Crystal record: TmCr4Al8 (I4/mmm)

The starting structure is Materials Project mp-972121.

VASP relaxed the atoms and the lattice in PBE, with PBE PAW potentials (Al, Cr_pv, Tm_3), a 520 eV cutoff, Gaussian smearing of 0.1 eV and 5×3×3 k-points along the computed cell's own vectors. The spins are collinear and spin–orbit coupling is left out, so no moment has an orbital part. An atom's moment is the part within a sphere round it, so the atoms' moments needn't add up to the cell's. In a test, such moments on V to Ni lay typically 0.2 to 0.4 μB from measured ordered moments. In a test, a search of spin orders like the one below ended with antiparallel spins for three in four known antiferromagnets, and with parallel ones for seven in eight ferromagnets.

Computing times, on virtual CPUs of a shared server
Method | k-points | Work | Runs | Total CPU time
PBE (VASP) | 5×3×3 | 1 cell of 26 atoms, relaxed | 9 | 6.8 h
A total includes any relaxation, mostly from another method's geometry, and further runs for band edges, spin states, other properties or references, whose cells and meshes can differ.

The 4f electrons of Tm are frozen in the core, as in Tm³⁺, so no computed moment includes theirs. By Hund's rules the free ion has 7 μB, from spin and orbit together, and a crystal's field can lower that. The PBE formation energy is against the pure elements, each relaxed by the same method, and has no fitted corrections. In a test on known compounds, such values lay typically 0.05 eV per atom from measured enthalpies, and over 0.18 in one case of ten. It doesn't show whether the crystal is stable against other compounds.

The crystal is tetragonal (I4/mmm). Its 26-atom cell in extended XYZ format, in Å:
26
Lattice="0 0 5.0492 0 8.9002 0 -8.9002 0 0" pbc="T T T"
Al 0 1.967 2.525
Al -6.417 4.45 0
Al 0 3 0
Al -3 0 0
Al 0 5.9 0
Al -5.9 0 0
Al -6.933 0 2.525
Al -4.45 2.483 0
Al -4.45 6.417 0
Al -1.967 0 2.525
Al -4.45 7.45 2.525
Al -7.45 4.45 2.525
Al -4.45 1.45 2.525
Al -1.45 4.45 2.525
Al -2.483 4.45 0
Al 0 6.933 2.525
Cr -6.675 2.225 1.262
Cr -6.675 2.225 3.787
Cr -6.675 6.675 1.262
Cr -2.225 2.225 1.262
Cr -2.225 6.675 3.787
Cr -2.225 6.675 1.262
Cr -2.225 2.225 3.787
Cr -6.675 6.675 3.787
Tm 0 0 0
Tm -4.45 4.45 2.525

Spin moments in μB, without the 4f electrons of Tm, in the same order of atoms:
PBE: 0.00 0.00 0.00 0.00 0.00 0.00 0.00 0.00 0.00 0.00 0.00 0.00 0.00 0.00 0.00 0.00 0.88 −0.88 −0.88 −0.88 −0.88 0.88 0.88 0.88 0.00 0.00

Property | Method and value
Net spin moment of the 26-atom cell, without the 4f electrons of Tm | PBE gives 0.00 μB
Formation energy | PBE gives −0.211 eV/atom
Volume | PBE gives 15.38 Å³ per atom

In PBE the state given has antiparallel spins that cancel, and no gap or one of under 0.1 eV. Its spins started with sizes of 3 μB on Cr. The cell was doubled to hold this order. The crystal was first relaxed from a start with parallel spins, and two other patterns of signs were then tried at that geometry. The lower lay 5 meV per atom of Cr below the first state, so it was relaxed in its turn and is the one given. The first had parallel spins, with a net moment of 3.81 μB for this cell. So small a difference leaves the true order open. The relaxation kept the symmetry of the atoms and their starting spins. Any distortions of under 0.02 Å were then averaged out.